Monoclinic SnSi5As8 from first principles

SnSi5As8 was derived from Si3N4 (P63/m) by replacing 16.7% of the Si by Sn in an ordered pattern, then replacing N by As.

Method
r2SCAN: meta-GGA DFT (our DFT code), gave the structure
PBEsol: plane-wave DFT (our DFT code), relaxed for itself
PET-MAD-S 1.6: machine-learned potential, relaxed for itself

Computing times, on virtual CPUs of a shared AMD EPYC server
Method | k-points | One run
r2SCAN (our DFT code) | 4×4×9 | 2.5 min on 2 CPUs
r2SCAN (VASP) | 4×4×9 | not given
PBEsol (our DFT code) | 4×4×9 | 2.6 min on 1 CPU
r2SCAN+SOC (our DFT code) | 4×4×9 | 2.4 min on 6 CPUs
mTASK (VASP) | 4×4×9 | not given
HSE06 (our DFT code) | 2×2×5 | 2 min on 2 CPUs
HSEsol+SOC (our DFT code) | 2×2×5 | 5.7 min on 8 CPUs
PET-MAD-S 1.6 | n/a | under 1 s on 1 CPU
One run is the wall time to compute the 14-atom cell from scratch, at fixed geometry with those k-points, plus any analysis of its bands, orbitals and charges, which differs between methods.

An atom moved by 1.0 Å as the cell relaxed, so its bonds may not be those that it was built with. A machine-learned potential finds that this structure, once disturbed, distorts and gains at least 34 meV per atom. The density of states is a broadened average over interpolated bands, and can be 20% or more from the value at the Fermi level itself.

Structure
Monoclinic, Pm (No. 6), with a = 10.045 Å, b = 3.757 Å, c = 10.155 Å, β = 118.7°
As 1a (0.3193, 0, 0.6583), 1b (0.6626, 1/2, 0.3230), 1a (0.6199, 0, 0.5958), 1b (0.2147, 1/2, 0.2432), 1b (0.8048, 1/2, 0.9984), 1a (0.3829, 0, 0.0095), 1a (0.9856, 0, 0.3875), 1b (0.0143, 1/2, 0.7777)
Sn 1a (0.6100, 0, 0.8563)
Si 1b (0.4018, 1/2, 0.1633), 1b (0.8439, 1/2, 0.2442), 1a (0.1543, 0, 0.7636), 1a (0.2293, 0, 0.3959), 1b (0.7567, 1/2, 0.5832)

Properties
Property | r2SCAN | PBEsol | PET-MAD-S 1.6
Formation energy (eV/atom) | 0.104 | 0.144 | 0.109
Volume per atom (Å³) | 24.02 | 23.32 | 24.21
Density of states within 0.4 eV of E_F (states/eV per atom) | 0.17 | 0.22 | n/a

It has no band gap in r2SCAN, and the states at the Fermi level are mainly As p.

Stability
At 0 K, PET-MAD-S 1.6 finds it unstable, with imaginary vibration at the zone centre (down to 80i cm⁻¹). In r2SCAN it is unstable against its elements.